Relaxed structures from a DFT study of interstitial Fe in Cu2O (Pn-3m)

They can include metastable forms and reference structures, such as a clean host or a free molecule. Learned potentials proposed many of the starting structures, and made any amorphous part.

A periodic cell (Cu36FeO18, charge +2, atomic moments summing to 4 μB), relaxed in r2SCAN:
55
Lattice="0 -4.2466 -8.4931 -8.4931 0 4.2466 -4.2466 8.4931 0" pbc="T T T"
Cu -0.348 -4.103 -8.354
O -3.189 1.024 -7.436
Cu -6.32 0.023 -6.399
Cu -4.179 2.175 -6.402
Cu -6.365 4.251 -6.373
Cu -4.295 -2.163 -6.341
Cu -2.158 -0.014 -6.341
O -1.09 -1.051 -5.279
O -5.28 -1.008 -5.306
O -9.539 3.158 -5.346
O -5.173 3.299 -5.337
Cu -10.477 1.771 -4.378
Cu -8.131 4.117 -4.393
Cu -6.291 2.237 -4.326
Fe -10.61 4.256 -4.253
Cu -2.128 -2.097 -4.196
Cu -8.487 0.006 -4.246
Cu -4.211 0.041 -4.248
Cu -4.134 4.304 -4.187
Cu -6.491 -1.754 -4.124
O -7.438 1.205 -3.313
O -7.433 -3.14 -3.159
O -3.163 1.079 -3.159
O -7.433 5.322 -3.163
Cu -4.323 -2.114 -2.176
Cu -6.446 0.089 -2.229
Cu -8.508 2.204 -2.199
Cu -8.519 -2.089 -2.091
Cu -2.129 -0.024 -2.126
Cu -4.241 2.127 -2.123
Cu -6.345 4.281 -2.119
Cu -4.158 6.369 -2.068
Cu -10.714 4.408 -1.779
O -5.435 -1.041 -1.175
O -5.31 3.182 -1.085
O -5.294 7.424 -1.079
O -9.546 3.182 -1.04
Cu -4.347 -0.049 -0.063
Cu -8.522 0.026 0
Cu -10.583 2.12 0.032
Cu -6.392 2.141 -0.038
Cu -8.454 4.227 -0.006
Cu -4.26 4.221 0
Cu -10.613 6.375 -0.003
Cu -6.356 6.351 -0.047
Cu -2.186 2.023 0.075
O -7.433 1.078 1.029
O -7.393 5.3 1.031
O -3.306 0.958 1.084
O -11.541 5.298 1.172
Cu -6.26 -0.145 1.767
Cu -8.457 6.343 2.084
Cu -8.465 2.058 2.19
Cu -10.525 4.171 2.224
O -9.533 3.055 3.309

A periodic cell (Cu36FeO18, charge +4), relaxed in r2SCAN:
55
Lattice="0 -4.2466 -8.4931 -8.4931 0 4.2466 -4.2466 8.4931 0" pbc="T T T"
O -3.213 1.059 -7.43
Cu -4.294 -2.192 -6.357
Cu -2.157 0.023 -6.359
Cu -4.186 2.229 -6.406
Cu -6.356 4.269 -6.377
O -5.267 -1.015 -5.337
O -1.044 -1.018 -5.347
O -9.55 3.209 -5.306
O -5.177 3.331 -5.318
Cu -10.526 1.863 -4.353
Cu -8.177 4.182 -4.354
Cu -8.479 0.021 -4.257
Cu -4.198 0.021 -4.268
Cu -6.306 2.271 -4.318
Fe -10.594 4.267 -4.252
Cu -2.051 -2.073 -4.237
Cu -4.122 4.358 -4.203
Cu -6.424 -1.823 -4.149
O -7.42 1.197 -3.312
O -7.388 -3.168 -3.189
O -3.172 1.096 -3.193
O -7.348 5.358 -3.178
Cu -6.442 0.037 -2.263
Cu -4.26 -2.106 -2.184
Cu -8.484 2.214 -2.208
Cu -8.457 -2.072 -2.142
Cu -2.139 0.003 -2.147
Cu -4.234 2.133 -2.133
Cu -6.313 4.277 -2.121
Cu -4.181 6.405 -2.084
Cu -10.649 4.389 -1.848
O -5.408 -1.056 -1.194
O -5.293 3.173 -1.074
O -5.335 7.435 -1.086
O -9.512 3.185 -1.035
Cu -4.341 -0.066 -0.061
Cu -8.503 0.035 -0.017
Cu -2.16 2.018 0.05
Cu -10.571 2.125 0.012
Cu -6.369 2.142 -0.012
Cu -8.441 4.242 0.002
Cu -4.272 4.26 -0.008
Cu -10.599 6.387 -0.014
Cu -6.397 6.375 -0.037
Cu -0.27 0.122 0.094
O -7.436 1.087 1.031
O -3.286 0.959 1.054
O -7.416 5.323 1.065
O -11.54 5.34 1.172
Cu -6.273 -0.096 1.833
Cu -6.315 4.278 2.085
Cu -8.491 6.364 2.125
Cu -8.477 2.061 2.19
Cu -10.506 4.252 2.244
O -9.536 3.088 3.292

A periodic cell (Cu36FeO18, charge +4, atomic moments summing to 1.9 μB), relaxed in r2SCAN:
55
Lattice="0 -4.2466 -8.4931 -8.4931 0 4.2466 -4.2466 8.4931 0" pbc="T T T"
O -3.205 1.033 -7.423
Cu -4.191 2.185 -6.386
Cu -6.365 4.249 -6.372
Cu -4.286 -2.176 -6.349
Cu -2.156 0.029 -6.316
O -5.274 -1.021 -5.317
O -1.079 -1.023 -5.28
O -9.531 3.153 -5.34
O -5.204 3.284 -5.314
Cu -10.497 1.768 -4.383
Cu -8.143 4.121 -4.387
Cu -4.198 0.023 -4.267
Cu -6.305 2.222 -4.289
Fe -10.61 4.254 -4.251
Cu -2.111 -2.09 -4.213
Cu -8.488 0.004 -4.243
Cu -4.167 4.318 -4.19
Cu -6.481 -1.755 -4.115
O -7.43 1.168 -3.279
O -7.445 -3.144 -3.16
O -3.175 1.077 -3.174
O -7.41 5.32 -3.182
Cu -4.314 -2.134 -2.194
Cu -6.429 0.054 -2.206
Cu -8.504 2.188 -2.19
Cu -8.496 -2.074 -2.07
Cu -2.138 -0.004 -2.119
Cu -4.242 2.127 -2.125
Cu -6.339 4.264 -2.135
Cu -4.165 6.392 -2.059
Cu -10.723 4.4 -1.779
O -5.398 -1.061 -1.164
O -5.302 3.185 -1.078
O -5.317 7.43 -1.072
O -9.549 3.176 -1.045
Cu -4.31 -0.062 -0.062
Cu -8.52 0.047 0.012
Cu -2.177 2.036 0.04
Cu -10.597 2.102 0.001
Cu -6.37 2.161 -0.005
Cu -8.45 4.212 -0.014
Cu -4.277 4.235 0.017
Cu -6.367 6.347 -0.038
Cu -10.61 6.374 -0.003
Cu -0.338 0.137 0.132
O -7.421 1.087 1.039
O -7.398 5.282 1.032
O -3.278 0.972 1.064
O -11.574 5.316 1.16
Cu -6.251 -0.143 1.771
Cu -6.32 4.234 2.071
Cu -8.481 6.331 2.062
Cu -8.466 2.077 2.184
Cu -10.542 4.202 2.205
O -9.542 3.089 3.28

A periodic cell (Cu36FeO18, atomic moments summing to 2.1 μB), relaxed in r2SCAN:
55
Lattice="0 -4.2466 -8.4931 -8.4931 0 4.2466 -4.2466 8.4931 0" pbc="T T T"
Cu -0.297 -4.114 -8.358
O -3.144 0.951 -7.415
Cu -4.114 2.14 -6.406
Cu -6.343 4.228 -6.39
Cu -4.316 -2.181 -6.333
Cu -2.134 -0.085 -6.309
O -9.581 3.16 -5.36
O -5.112 3.285 -5.374
O -5.305 -0.99 -5.343
O -1.094 -1.129 -5.227
Cu -8.081 4.125 -4.461
Cu -10.511 1.791 -4.383
Cu -6.291 2.265 -4.374
Cu -4.243 0.053 -4.282
Cu -8.484 0.011 -4.248
Fe -10.555 4.268 -4.217
Cu -4.095 4.272 -4.192
Cu -2.181 -2.128 -4.148
Cu -6.479 -1.745 -4.112
O -7.449 1.251 -3.348
O -3.196 1.05 -3.161
O -7.398 -3.141 -3.145
O -7.52 5.331 -3.114
Cu -6.487 0.128 -2.242
Cu -8.507 2.217 -2.194
Cu -8.536 -2.136 -2.087
Cu -4.4 -2.093 -2.135
Cu -2.148 -0.039 -2.13
Cu -4.245 2.133 -2.135
Cu -6.377 4.309 -2.118
Cu -4.144 6.36 -2.082
Cu -10.665 4.432 -1.741
O -5.494 -0.983 -1.155
O -5.297 3.22 -1.117
O -5.275 7.432 -1.108
O -9.529 3.155 -0.988
Cu -4.387 -0.008 -0.052
Cu -6.387 2.17 -0.083
Cu -6.341 6.372 -0.073
Cu -8.528 0.015 -0.022
Cu -8.451 4.22 0.034
Cu -4.227 4.189 0.007
Cu -10.642 6.391 0.012
Cu -2.164 1.994 0.089
Cu -10.584 2.091 0.058
O -7.447 1.11 0.963
O -7.393 5.347 1.013
O -3.31 0.953 1.096
O -11.526 5.267 1.187
Cu -6.344 -0.134 1.797
Cu -6.321 4.294 2.051
Cu -8.391 6.408 2.123
Cu -8.466 2.069 2.153
Cu -10.507 4.152 2.243
O -9.514 3.03 3.322

A periodic cell (Cu36FeO18, atomic moments summing to 4 μB), relaxed in r2SCAN:
55
Lattice="0 -4.2466 -8.4931 -8.4931 0 4.2466 -4.2466 8.4931 0" pbc="T T T"
Cu -0.305 -4.108 -8.359
O -3.148 0.954 -7.416
Cu -4.123 2.138 -6.406
Cu -6.342 4.229 -6.389
Cu -4.308 -2.178 -6.337
Cu -2.139 -0.078 -6.307
O -9.572 3.152 -5.368
O -5.12 3.283 -5.37
O -5.3 -0.992 -5.344
O -1.097 -1.115 -5.222
Cu -8.073 4.117 -4.456
Cu -10.495 1.779 -4.382
Cu -6.285 2.256 -4.369
Cu -4.242 0.053 -4.283
Cu -8.482 0.012 -4.248
Cu -2.094 2.089 -4.186
Fe -10.559 4.266 -4.218
Cu -4.099 4.268 -4.189
Cu -2.184 -2.115 -4.145
Cu -6.49 -1.737 -4.113
O -7.448 1.251 -3.346
O -3.197 1.048 -3.157
O -7.407 -3.133 -3.138
O -7.516 5.336 -3.115
Cu -6.481 0.132 -2.243
Cu -8.507 2.215 -2.189
Cu -8.538 -2.129 -2.075
Cu -4.4 -2.088 -2.138
Cu -2.146 -0.041 -2.129
Cu -4.246 2.133 -2.134
Cu -6.38 4.312 -2.117
Cu -4.138 6.357 -2.081
Cu -10.676 4.432 -1.739
O -5.497 -0.981 -1.153
O -5.298 3.222 -1.12
O -5.275 7.429 -1.109
O -9.537 3.152 -0.989
Cu -4.385 -0.007 -0.055
Cu -6.387 2.172 -0.085
Cu -6.34 6.365 -0.08
Cu -8.529 0.029 -0.018
Cu -8.45 4.212 0.028
Cu -4.229 4.189 0.007
Cu -10.641 6.388 0.012
Cu -2.166 2.001 0.089
O -7.441 1.114 0.969
O -7.389 5.337 1.006
O -3.305 0.952 1.091
O -11.525 5.261 1.185
Cu -6.328 -0.134 1.79
Cu -6.316 4.29 2.049
Cu -8.393 6.397 2.109
Cu -8.466 2.073 2.153
Cu -10.512 4.146 2.244
O -9.514 3.031 3.323

A periodic cell (Cu36FeO18, charge +1, atomic moments summing to 3 μB), relaxed in r2SCAN:
55
Lattice="0 -4.2466 -8.4931 -8.4931 0 4.2466 -4.2466 8.4931 0" pbc="T T T"
O -3.185 0.996 -7.421
Cu -6.327 0.05 -6.402
Cu -4.165 2.173 -6.405
Cu -6.365 4.251 -6.373
Cu -4.307 -2.158 -6.338
Cu -2.151 -0.04 -6.339
O -1.085 -1.078 -5.281
O -5.285 -0.978 -5.321
O -9.546 3.16 -5.345
O -5.17 3.295 -5.345
Cu -10.493 1.786 -4.368
Cu -8.143 4.142 -4.39
Cu -4.219 0.063 -4.263
Cu -6.299 2.25 -4.328
Fe -10.609 4.255 -4.252
Cu -2.131 -2.098 -4.183
Cu -8.487 0.006 -4.247
Cu -4.122 4.293 -4.198
Cu -6.475 -1.767 -4.132
O -7.443 1.215 -3.319
O -7.423 -3.142 -3.159
O -3.171 1.071 -3.154
O -7.436 5.339 -3.138
Cu -4.331 -2.096 -2.156
Cu -6.453 0.098 -2.235
Cu -8.509 2.199 -2.185
Cu -8.518 -2.11 -2.099
Cu -2.133 -0.036 -2.131
Cu -4.24 2.127 -2.122
Cu -6.342 4.293 -2.113
Cu -4.152 6.352 -2.088
Cu -10.684 4.404 -1.788
O -5.451 -1.022 -1.167
O -5.301 3.19 -1.09
O -5.292 7.409 -1.104
O -9.534 3.169 -1.007
Cu -6.395 2.148 -0.059
Cu -6.354 6.353 -0.063
Cu -8.521 0.032 -0.034
Cu -4.361 -0.039 -0.049
Cu -8.456 4.219 0.026
Cu -4.251 4.198 0.019
Cu -10.613 6.373 -0.001
Cu -0.336 0.123 0.136
Cu -2.179 2.009 0.075
Cu -10.578 2.111 0.051
O -7.443 1.089 0.994
O -7.399 5.325 1.03
O -3.31 0.963 1.091
O -11.527 5.277 1.167
Cu -6.291 -0.141 1.779
Cu -8.455 6.363 2.092
Cu -8.465 2.063 2.172
Cu -10.517 4.162 2.232
O -9.526 3.043 3.314

A periodic cell (Cu36FeO18, charge +2, atomic moments summing to 4 μB), relaxed in r2SCAN:
55
Lattice="0 -4.2466 -8.4931 -8.4931 0 4.2466 -4.2466 8.4931 0" pbc="T T T"
O -3.13 1.146 -7.514
Cu -4.018 -0.455 -6.832
Cu -1.81 0.255 -6.404
Cu -4.219 2.16 -6.398
Cu -6.426 4.177 -6.262
Cu -6.415 -0.207 -6.195
Fe -4.533 -2.543 -6.029
O -9.488 3.14 -5.458
O -5.31 3.109 -5.263
O -1.052 -0.99 -5.242
O -5.589 -1.395 -5.009
Cu -10.543 2.081 -4.41
Cu -2.205 -2.095 -4.3
Cu -4.369 -0.185 -4.256
Cu -8.595 -0.094 -4.24
Cu -6.389 2.03 -4.241
Cu -8.478 4.095 -4.22
Cu -4.218 4.201 -4.246
Cu -6.693 -2.447 -4.014
O -3.272 1.037 -3.389
O -7.479 0.96 -3.216
O -7.444 5.255 -3.225
O -11.98 4.989 -2.956
Cu -2.231 -0.013 -2.296
Cu -4.241 6.421 -2.264
Cu -4.273 2.079 -2.243
Cu -6.37 4.176 -2.182
Cu -6.377 -0.036 -2.137
Cu -8.438 2.117 -2.147
Cu -8.457 6.327 -2.128
Cu -8.628 -2.227 -1.987
Cu -10.657 4.126 -2.009
O -5.413 7.419 -1.244
O -5.255 -1.053 -1.107
O -5.265 3.151 -1.119
O -9.421 3.192 -1.02
Cu -4.178 4.579 -0.522
Cu -10.575 2.101 -0.069
Cu -6.289 6.283 -0.077
Cu -4.289 -0.005 0.046
Cu -8.346 4.232 0.048
Cu -10.552 6.38 -0.041
Cu -4.453 8.372 -0.007
Cu -8.462 0.076 0.051
Cu -6.258 2.202 0.119
Cu -2.336 2.151 0.172
O -11.626 5.321 0.997
O -7.426 1.165 1.125
O -7.21 5.215 1.115
O -3.32 1.006 1.248
Cu -6.421 -0.049 2.081
Cu -10.644 4.23 2.116
Cu -8.364 6.29 2.064
Cu -8.606 2.095 2.206
O -9.741 3.097 3.262

A periodic cell (Cu36FeO18, charge +1, atomic moments summing to 3 μB), relaxed in r2SCAN:
55
Lattice="0 -4.2466 -8.4931 -8.4931 0 4.2466 -4.2466 8.4931 0" pbc="T T T"
O -3.101 1.058 -7.368
Cu -4.232 -2.16 -6.315
Cu -2.106 -0.035 -6.27
Cu -4.176 2.108 -6.323
Cu -6.314 4.204 -6.285
O -5.352 -1.074 -5.35
O -9.532 3.164 -5.301
O -5.231 3.154 -5.252
O -1.122 -1.161 -5.196
Cu -6.425 -2.093 -4.269
Cu -8.528 -0.045 -4.272
Cu -4.293 -0.05 -4.252
Cu -6.343 2.086 -4.267
Cu -2.346 2.149 -4.31
Cu -8.447 -4.214 -4.239
Cu -2.214 -2.203 -4.158
Cu -10.577 2.114 -4.221
Cu -8.514 4.224 -4.198
Cu -4.161 4.218 -4.212
O -7.478 1.062 -3.269
O -3.224 0.979 -3.169
O -7.445 -3.128 -3.149
O -7.522 5.271 -3.061
Cu -8.642 2.262 -2.458
Cu -8.54 -2.145 -2.056
Cu -4.315 -2.068 -2.078
Cu -2.083 -0.016 -2.132
Cu -6.424 0.082 -2.134
Cu -4.205 2.123 -2.131
Cu -10.627 4.309 -2.107
Cu -4.154 6.379 -2.136
Cu -6.395 4.229 -2.048
O -5.335 -0.929 -1.059
O -9.575 3.219 -1.052
O -5.187 3.247 -1.075
O -5.211 7.456 -1.091
Cu -8.654 4.675 -0.122
Cu -4.225 0.041 0.042
Fe -8.364 2.218 -0.027
Cu -4.156 4.3 0.012
Cu -10.596 6.435 -0.015
Cu -6.274 6.447 0.007
Cu -8.406 -0.259 0.137
Cu -2.134 2.091 0.097
Cu -5.911 2.048 0.16
O -7.371 5.405 1.029
O -7.35 1.074 1.059
O -11.59 5.315 1.053
O -3.145 1.008 1.171
Cu -6.316 -0.011 2.136
Cu -10.584 4.209 2.12
Cu -6.378 4.245 2.053
Cu -8.433 6.401 2.13
Cu -8.405 1.955 2.422
O -9.611 3.116 3.227

A periodic cell (Cu36FeO18, charge +1, atomic moments summing to 3 μB), relaxed in r2SCAN:
55
Lattice="0 -4.2466 -8.4931 -8.4931 0 4.2466 -4.2466 8.4931 0" pbc="T T T"
O -3.122 1.164 -7.518
Cu -3.991 -0.441 -6.827
Cu -1.787 0.284 -6.405
Cu -4.216 2.167 -6.399
Cu -6.413 -0.234 -6.22
Cu -6.435 4.186 -6.239
Fe -4.543 -2.49 -6.055
O -9.483 3.148 -5.465
O -5.311 3.104 -5.26
O -1.057 -0.982 -5.243
O -5.612 -1.397 -4.988
Cu -10.535 2.092 -4.416
Cu -2.192 -2.096 -4.275
Cu -4.366 -0.197 -4.255
Cu -8.598 -0.104 -4.239
Cu -6.39 2.02 -4.244
Cu -8.481 4.088 -4.208
Cu -4.216 4.197 -4.245
Cu -6.701 -2.47 -4.011
O -3.267 1.036 -3.401
O -7.484 0.957 -3.218
O -7.443 5.242 -3.205
O -11.994 4.982 -2.944
Cu -2.234 -0.02 -2.306
Cu -4.265 2.073 -2.251
Cu -4.239 6.419 -2.267
Cu -6.359 4.176 -2.176
Cu -6.378 -0.036 -2.139
Cu -8.429 2.126 -2.145
Cu -8.456 6.326 -2.125
Cu -8.634 -2.223 -1.981
Cu -10.66 4.131 -2.002
O -5.413 7.418 -1.247
O -5.257 -1.055 -1.109
O -5.246 3.154 -1.134
O -9.415 3.206 -1.019
Cu -4.164 4.582 -0.524
Cu -10.571 2.117 -0.066
Cu -6.288 6.285 -0.08
Cu -4.301 0 0.047
Cu -8.466 0.073 0.047
Cu -10.552 6.376 -0.042
Cu -4.458 8.37 -0.006
Cu -6.28 2.199 0.079
Cu -8.333 4.231 0.057
Cu -2.345 2.159 0.188
O -11.62 5.313 0.999
O -7.436 1.159 1.118
O -7.203 5.226 1.121
O -3.326 0.994 1.254
Cu -6.451 -0.078 2.072
Cu -10.635 4.223 2.116
Cu -8.358 6.296 2.068
Cu -8.616 2.08 2.199
O -9.743 3.084 3.263

A periodic cell (Cu36FeO18, charge +1, atomic moments summing to 4.9 μB), relaxed in r2SCAN:
55
Lattice="0 -4.2466 -8.4931 -8.4931 0 4.2466 -4.2466 8.4931 0" pbc="T T T"
O -3.111 1.18 -7.533
Cu -4.042 -0.444 -6.84
Cu -1.816 0.268 -6.411
Cu -4.221 2.147 -6.392
Cu -6.412 4.164 -6.263
Cu -6.415 -0.205 -6.165
Fe -4.533 -2.565 -5.997
O -9.468 3.157 -5.476
O -1.065 -0.986 -5.242
O -5.31 3.096 -5.248
O -5.631 -1.428 -4.962
Cu -10.536 2.097 -4.442
Cu -2.227 -2.098 -4.311
Cu -4.388 -0.187 -4.269
Cu -8.599 -0.098 -4.252
Cu -6.398 2.027 -4.226
Cu -8.462 4.08 -4.211
Cu -4.222 4.199 -4.241
Cu -6.737 -2.457 -3.966
O -3.284 1.043 -3.401
O -7.495 0.954 -3.211
O -7.439 5.244 -3.213
O -12.011 4.953 -2.922
Cu -2.239 -0.002 -2.31
Cu -4.237 6.431 -2.279
Cu -4.269 2.08 -2.24
Cu -6.357 4.168 -2.176
Cu -6.381 -0.036 -2.14
Cu -8.438 2.121 -2.141
Cu -8.453 6.323 -2.126
Cu -8.648 -2.241 -1.972
Cu -10.655 4.115 -1.998
O -5.413 7.43 -1.266
O -5.244 -1.044 -1.117
O -5.252 3.152 -1.11
O -9.406 3.203 -1.007
Cu -4.156 4.6 -0.541
Cu -10.574 2.11 -0.067
Cu -6.281 6.29 -0.091
Cu -10.545 6.39 -0.055
Cu -4.254 -0.01 0.031
Cu -8.464 0.069 0.046
Cu -4.463 8.364 -0.007
Cu -6.232 2.207 0.147
Cu -8.337 4.25 0.058
Cu -2.345 2.159 0.165
O -11.623 5.331 0.977
O -7.43 1.16 1.12
O -7.191 5.225 1.118
O -3.303 0.99 1.25
Cu -6.421 -0.053 2.068
Cu -10.632 4.24 2.09
Cu -8.352 6.299 2.05
Cu -8.609 2.085 2.205
O -9.746 3.099 3.243

A periodic cell (Cu80FeO40, charge +2, atomic moments summing to 4 μB), relaxed in r2SCAN:
121
Lattice="4.2466 8.4931 8.4931 8.4931 -4.2466 8.4931 4.2466 8.4931 -8.4931" pbc="T T T"
Cu 4.246 8.421 -4.273
Cu 6.377 10.586 -4.273
Cu 6.366 6.288 -4.229
O 5.358 9.455 -3.238
O 5.254 5.287 -3.144
Cu 8.504 6.347 -2.183
Cu 6.426 12.84 -2.162
Cu 6.312 4.237 -2.064
Cu 4.217 6.396 -2.099
Cu 6.432 8.452 -2.134
Cu 8.507 10.664 -2.121
O 7.531 7.439 -1.063
O 7.509 11.805 -1.082
O 3.04 3.341 -0.908
Cu 4.317 8.544 -0.061
Cu 8.5 4.26 0.002
Cu 6.449 6.398 -0.002
Cu 10.649 6.394 -0.031
Cu 8.559 8.53 0.007
Cu 6.478 10.689 -0.045
Cu 2.047 2.164 0.097
Cu 6.35 2.151 0.053
Cu 4.22 4.338 0.077
Cu 8.58 12.771 0.056
O 9.605 5.316 1.027
O 5.407 9.606 0.983
O 1.052 0.983 1.091
O 5.285 1.089 1.105
O 5.381 5.353 1.069
O 9.578 9.597 1.118
O 9.665 13.702 1.218
Cu 2.118 -0.081 2.147
Cu 10.636 4.222 2.088
Cu 6.393 4.25 2.138
Cu 8.516 6.347 2.088
Cu 12.729 6.296 2.142
Cu 4.271 6.391 2.1
Cu 10.601 8.446 2.121
Cu 6.408 8.499 2.056
Cu 8.505 2.126 2.15
Cu 4.228 2.167 2.155
Cu 8.433 10.578 2.185
Cu 6.372 12.736 2.172
Cu 8.529 14.79 2.182
Fe 12.54 10.336 2.355
Cu 10.426 12.502 2.398
O 7.395 7.372 3.121
O 3.195 -1.143 3.202
O 11.657 3.134 3.163
O 3.144 3.233 3.191
O 7.408 3.153 3.207
O 11.686 7.401 3.183
O 7.363 11.626 3.256
O 11.421 11.335 3.483
Cu 8.443 -0.042 4.221
Cu 10.571 2.1 4.228
Cu 8.464 4.236 4.248
Cu 6.342 6.334 4.222
Cu 10.593 6.357 4.231
Cu 4.214 -0.044 4.271
Cu 6.33 2.107 4.263
Cu 4.234 4.254 4.266
Cu 8.294 8.395 4.349
Cu 12.77 8.439 4.257
Cu 6.282 10.552 4.282
Cu 8.412 12.697 4.328
Cu 12.504 12.528 4.452
Cu 10.246 10.437 4.558
O 13.697 13.735 5.177
O 5.26 1.046 5.318
O 9.473 1.062 5.275
O 5.302 5.301 5.335
O 9.509 5.329 5.296
O 5.228 9.478 5.337
O 13.773 9.597 5.279
O 9.187 9.386 5.612
Cu 10.615 4.279 6.332
Cu 12.866 6.375 6.265
Cu 14.805 12.759 6.283
Cu 8.455 -2.133 6.369
Cu 6.352 0.011 6.367
Cu 10.508 0.076 6.424
Cu 8.459 2.137 6.368
Cu 6.372 4.251 6.405
Cu 4.23 6.394 6.355
Cu 8.438 6.381 6.377
Cu 6.284 8.436 6.439
Cu 10.555 8.482 6.442
Cu 12.731 10.613 6.418
Cu 8.25 10.632 6.585
O 11.905 7.562 7.277
O 7.457 -1.006 7.425
O 11.662 3.242 7.445
O 15.885 11.731 7.362
O 7.469 3.223 7.476
O 7.397 7.412 7.506
O 11.658 11.682 7.468
Cu 8.661 4.449 8.194
Cu 10.853 6.508 8.351
Cu 12.888 8.584 8.443
Cu 8.494 0.077 8.495
Cu 10.569 2.221 8.529
Cu 8.44 8.529 8.544
Cu 14.878 10.669 8.476
Cu 16.959 12.739 8.465
Cu 6.446 2.179 8.6
Cu 6.421 6.316 8.622
O 9.704 5.508 9.387
O 9.491 1.17 9.613
O 13.876 9.61 9.596
Cu 10.931 4.442 10.397
Cu 12.795 6.378 10.548
Cu 8.644 6.646 10.476
Cu 10.583 0.068 10.631
Cu 8.563 4.239 10.567
Cu 10.62 8.506 10.622
O 11.633 3.199 11.585
O 11.671 7.369 11.626
Cu 10.503 2.168 12.618
Cu 10.546 6.293 12.618
Cu 12.671 4.203 12.729

A periodic cell (Cu80FeO40, charge +1, atomic moments summing to 3 μB), relaxed in r2SCAN:
121
Lattice="4.2466 8.4931 8.4931 8.4931 -4.2466 8.4931 4.2466 8.4931 -8.4931" pbc="T T T"
Cu 4.242 8.403 -4.274
Cu 6.375 10.568 -4.273
Cu 6.327 6.297 -4.203
O 5.343 9.448 -3.237
O 5.21 5.323 -3.098
Cu 8.498 6.309 -2.245
Cu 6.423 8.415 -2.17
Cu 6.295 4.252 -2.065
Cu 8.525 10.654 -2.145
Cu 6.438 12.82 -2.134
Cu 4.15 6.393 -2.03
O 7.497 7.363 -1.113
O 7.548 11.793 -1.082
O 3.052 3.292 -0.927
Cu 6.484 10.701 -0.062
Cu 6.345 2.132 0.028
Cu 8.495 4.213 -0.041
Cu 6.395 6.362 -0.032
Cu 10.613 6.364 -0.047
Cu 8.525 8.455 -0.046
Cu 10.618 10.656 0.048
Cu 2.048 2.148 0.105
Cu 4.197 4.315 0.071
Cu 8.624 12.757 0.056
O 5.396 9.621 0.946
O 9.593 5.253 1.004
O 1.053 0.978 1.111
O 5.276 1.069 1.082
O 5.31 5.369 1.074
O 9.538 9.529 1.055
O 9.707 13.726 1.187
Cu 8.501 6.311 2.038
Cu 6.411 8.504 1.998
Cu 4.217 2.146 2.133
Cu 8.507 2.129 2.13
Cu 10.624 4.172 2.079
Cu 6.342 4.254 2.109
Cu 4.229 6.411 2.131
Cu 10.537 8.39 2.103
Cu 8.459 10.563 2.131
Cu 2.12 -0.097 2.157
Cu 12.715 6.285 2.155
Cu 6.426 12.741 2.161
Cu 8.559 14.786 2.165
Cu 10.54 12.517 2.314
Fe 12.417 10.35 2.394
O 7.388 7.362 3.054
O 3.179 -1.187 3.2
O 11.667 3.103 3.158
O 3.143 3.208 3.182
O 7.384 3.16 3.156
O 11.659 7.391 3.18
O 7.434 11.63 3.227
O 11.349 11.358 3.544
Cu 4.211 -0.073 4.241
Cu 8.479 0 4.244
Cu 6.32 2.097 4.212
Cu 8.463 4.222 4.196
Cu 4.214 4.264 4.243
Cu 10.588 6.327 4.219
Cu 6.326 6.354 4.174
Cu 10.586 2.1 4.256
Cu 8.309 8.359 4.286
Cu 12.748 8.393 4.294
Cu 6.336 10.591 4.271
Cu 8.429 12.714 4.336
Cu 12.569 12.528 4.354
Cu 10.239 10.348 4.56
O 13.741 13.745 5.111
O 5.256 1.035 5.272
O 9.486 1.09 5.33
O 5.271 5.343 5.293
O 9.516 5.281 5.271
O 5.264 9.548 5.335
O 13.795 9.55 5.287
O 9.171 9.305 5.605
Cu 6.34 0.016 6.348
Cu 4.206 6.427 6.331
Cu 8.436 6.369 6.311
Cu 12.862 6.374 6.27
Cu 14.807 12.764 6.256
Cu 8.454 -2.101 6.37
Cu 10.513 0.059 6.443
Cu 8.425 2.155 6.384
Cu 10.582 4.241 6.363
Cu 6.32 4.273 6.359
Cu 10.561 8.443 6.444
Cu 6.292 8.464 6.415
Cu 12.741 10.589 6.387
Cu 8.263 10.59 6.557
O 11.912 7.55 7.305
O 7.415 -1.015 7.425
O 7.396 3.247 7.439
O 7.405 7.412 7.44
O 11.644 11.652 7.419
O 15.877 11.754 7.367
O 11.579 3.214 7.532
Cu 8.594 4.521 8.101
Cu 10.84 6.516 8.376
Cu 8.409 0.06 8.54
Cu 12.754 4.304 8.45
Cu 8.448 8.488 8.524
Cu 12.906 8.577 8.459
Cu 14.883 10.673 8.475
Cu 16.962 12.737 8.481
Cu 6.432 6.32 8.554
Cu 10.444 2.258 8.653
O 9.686 5.498 9.378
O 13.899 9.605 9.606
O 9.39 1.124 9.692
Cu 8.787 4.023 10.397
Cu 11.065 4.58 10.448
Cu 12.835 6.443 10.522
Cu 8.593 6.535 10.493
Cu 10.63 8.52 10.615
Cu 10.517 0.038 10.683
O 11.646 3.247 11.64
O 11.724 7.43 11.621
Cu 10.605 6.334 12.601
Cu 10.547 2.182 12.686
Cu 12.711 4.245 12.75
